Tetragonal Y12InSn3 from first principles

Y12InSn3 was built from La12AlSn3 (P4/mmm) by replacing La by Y, then replacing Al by In.

How was it computed?
VASP relaxed the cell in r2SCAN, with PBE PAW potentials (Y_sv, In_d, Sn_d), a 450 eV cutoff, Gaussian smearing of 0.1 eV. A copy was also relaxed with PBEsol (VASP) and the machine-learned potential SevenNet-0.

Computing times, on virtual CPUs of a shared Intel Xeon server
Method | k-points | One run
r2SCAN (VASP) | 7×7×2 | 4.6 min on 16 CPUs
PBEsol (VASP) | 7×7×2 | 2.8 min on 16 CPUs
SevenNet-0 | n/a | under 1 s on 1 CPU
One run is the wall time to compute the 16-atom cell from scratch, at fixed geometry with those k-points, plus any analysis of its bands, orbitals and charges, which differs between methods.

The density of states is a broadened average over interpolated bands, and can be 20% or more from the value at the Fermi level itself.

Where are the atoms?
The crystal is tetragonal (P4/mmm). Its primitive cell in POSCAR format:
Y12InSn3
1.0
3.425 0 3.425
3.425 0 -3.425
0 19.34 0
In Sn Y
1 3 12
Direct
0.5 0.5 0
0.5 0.5 0.5
0.5 0.5 0.2505
0.5 0.5 0.7495
0 0 0
0 0 0.5
0 0 0.2509
0 0 0.7491
0 0.5 0.1264
0 0.5 0.8736
0.5 0 0.1264
0.5 0 0.8736
0 0.5 0.3754
0 0.5 0.6246
0.5 0 0.3754
0.5 0 0.6246

What does the calculation predict?
Method | Formation energy (eV/atom) | Volume per atom (Å³) | Bulk modulus (GPa) | Density of states within 0.4 eV of E_F (states/eV per atom)
r2SCAN | −0.420 | 28.36 | n/a | 1.30
PBEsol | −0.435 | 26.94 | n/a | 1.22
SevenNet-0 | −0.418 | 28.77 | 51 | n/a

It has no band gap in r2SCAN, and the states at the Fermi level are mainly Y d. r2SCAN-L in the program VASP has no result, as it failed a test of convergence.

What is known of its stability?
At 0 K, SevenNet-0 finds it unstable, with imaginary vibration in a supercell of 64 atoms (down to 34i cm⁻¹).